Relaxed structures: SrIr2

In SrIr2, one Ir atom in 16 was replaced by Ru or Ag. All runs used one cell of 24 atoms, in which the atoms and the lattice relaxed.

Ru substituting for Ir in SrIr2 (Fd-3m), 1 in 16, relaxed in PBEsol (VASP):
{"group": "R3m", "cell": {"a": 10.867, "c": 13.157}, "sites": [["Ir", "9b", 0.0869, 0.1738, 0.5371], ["Ir", "9b", 0.1638, 0.0819, 0.2089], ["Ir", "9b", 0.1676, 0.3352, 0.7139], ["Ir", "18c", 0.0828, 0.413, 0.5411], ["Ru", "3a", 0, 0, 0.3867], ["Sr", "3a", 0, 0, 0.7469], ["Sr", "3a", 0, 0, 0.9969], ["Sr", "9b", 0.0022, 0.5011, 0.7477], ["Sr", "9b", 0.168, 0.3361, 0.3304]]}

Ag substituting for Ir in SrIr2 (Fd-3m), 1 in 16, relaxed in PBEsol (VASP):
{"group": "R-3m", "cell": {"a": 10.799, "c": 13.42}, "sites": [["Ag", "3a", 0, 0, 0], ["Ir", "9e", 0, 0.5, 0], ["Ir", "18g", 0, 0.2472, 0.5], ["Ir", "18h", 0.082, 0.164, 0.175], ["Sr", "6c", 0, 0, 0.3778], ["Sr", "18h", 0.001, 0.5005, 0.6248]]}
